Orthorhombic Ti2TaVMo2 from first principles

Ti2TaVMo2 was built from TiTaMo (Imma; itself made from TaV2 by substitution) by making a 2 + 2 superlattice of Ta and V (001) planes.

Method
PBEsol: plane-wave DFT (VASP), gave the structure
PET-OMAD-S: machine-learned potential, relaxed for itself

Computing times, on virtual CPUs of a shared server
Method | k-points | One run
PBEsol (VASP) | 7×7×5 | 3.3 min on 4 CPUs
PET-OMAD-S | n/a | under 1 s on 1 CPU
One run is the wall time to compute the 12-atom cell from scratch, at fixed geometry with those k-points, plus any analysis of its bands, orbitals and charges, which differs between methods.

The density of states is a broadened average over interpolated bands, and can be 20% or more from the value at the Fermi level itself.

Structure
{"space_group": "Pmma (No. 51)", "abc_angstrom": [5.031, 5.273, 7.229], "angles": [90, 90, 90], "sites": [["Ti", "4k", 0.75, 0.2461, 0.2445], ["Mo", "2b", 0, 0.5, 0], ["Mo", "2c", 0, 0, 0.5], ["V", "2e", 0.25, 0, 0.1251], ["Ta", "2f", 0.25, 0.5, 0.3753]]}

Properties
Property | Method and value
Formation energy (eV/atom) | PBEsol gives 0.094, PET-OMAD-S gives 0.112
Volume per atom (Å³) | PBEsol gives 15.98, PET-OMAD-S gives 15.96
Bulk modulus (GPa) | PET-OMAD-S gives 171
Density of states within 0.4 eV of E_F (states/eV per atom) | PBEsol gives 0.88

It has no band gap in PBEsol.

Stability
At 0 K, PET-OMAD-S finds no imaginary vibration in a supercell of 48 atoms. In PBEsol it is unstable against its elements.